Relaxed structures: HfNi2Si2

One point defect at a time was put into HfNi2Si2: Hf-on-Ni antisite; Hf vacancy. The perfect cell has 25 atoms. Its lattice was held, and the atoms relaxed.

A neutral Hf-on-Ni antisite in HfNi2Si2 (I4/mmm), 25-atom cell, relaxed in PBEsol:
{"group": "I-4", "cell": {"a": 8.299, "c": 9.611}, "sites": [["Hf", "2b", 0, 0, 0.5], ["Hf", "2c", 0, 0.5, 0.25], ["Hf", "8g", 0.093, 0.1972, 0.758], ["Ni", "2a", 0, 0, 0], ["Ni", "8g", 0.098, 0.7046, 0.5053], ["Ni", "8g", 0.1032, 0.6933, 0.9972], ["Si", "4f", 0, 0.5, 0.6333], ["Si", "8g", 0.0995, 0.204, 0.1182], ["Si", "8g", 0.1071, 0.2181, 0.3512]]}

A neutral Hf vacancy in HfNi2Si2 (I4/mmm), 25-atom cell, relaxed in PBEsol:
{"group": "I4/m", "cell": {"a": 8.299, "c": 9.611}, "sites": [["Hf", "8h", 0.1022, 0.7003, 0.5], ["Ni", "4d", 0, 0.5, 0.25], ["Ni", "16i", 0.1024, 0.2043, 0.2564], ["Si", "4e", 0, 0, 0.3807], ["Si", "16i", 0.0945, 0.7079, 0.1188]]}
